Tetragonal Sr4AgPtPd6Al8 from first principles

This crystal was modelled from Sr2PtPd3Al4 (P-4m2) by replacing 50% of the Pt by Ag in an ordered pattern.

How was it computed?
We optimised the atoms and lattice with plane-wave r2SCAN in VASP, keeping the symmetry. We then ran optPBE-vdW (VASP) on the result. For comparison we relaxed it with PBEsol (VASP) and the machine-learned potential PET-OMat-S.

Computing times, on virtual CPUs of a shared AMD EPYC server
Method | k-points | One run
r2SCAN (VASP) | 5×5×5 | not given
r2SCAN (GPAW) | 5×5×5 | 44 min on 8 CPUs
PBEsol (VASP) | 5×5×5 | not given
optPBE-vdW (VASP) | 5×5×5 | not given
PET-OMat-S | n/a | under 1 s on 1 CPU
One run is the wall time to compute the 20-atom cell from scratch, at fixed geometry with those k-points, plus any analysis of its bands, orbitals and charges, which differs between methods.

optPBE-vdW is a nonlocal van der Waals functional whose exchange was fitted to molecular dimers. The density of states is a broadened average over interpolated bands, and can be 20% or more from the value at the Fermi level itself. The k-mesh alone can make changes of about 3% in the density of states, so its trend here is hardly resolved.

Where are the atoms?
The crystal is tetragonal, I-42m (No. 121), with a = 6.347 Å, c = 20.127 Å. Its sites are Al 4e (0, 0, 0.2506), 4d (0, 1/2, 1/4), 8i (0.259, 0.259, 0.0606); Sr 8i (0.252, 0.252, 0.3775); Pd 4c (0, 1/2, 0), 8i (0.250, 0.250, 0.1873); Ag 2a (0, 0, 0); Pt 2b (0, 0, 1/2).

What does the calculation predict?
Method | Formation energy (eV/atom) | Volume per atom (Å³) | Bulk modulus (GPa) | Density of states within 0.4 eV of E_F (states/eV per atom)
r2SCAN | −0.746 | 20.27 | n/a | 0.47
PBEsol | −0.701 | 19.85 | n/a | 0.51
PET-OMat-S | −0.716 | 20.68 | 74 | n/a
optPBE-vdW | n/a | n/a | n/a | 0.51

It has no band gap in r2SCAN.

What is known of its stability?
At 0 K, PET-OMat-S finds no imaginary vibration in a supercell of 80 atoms.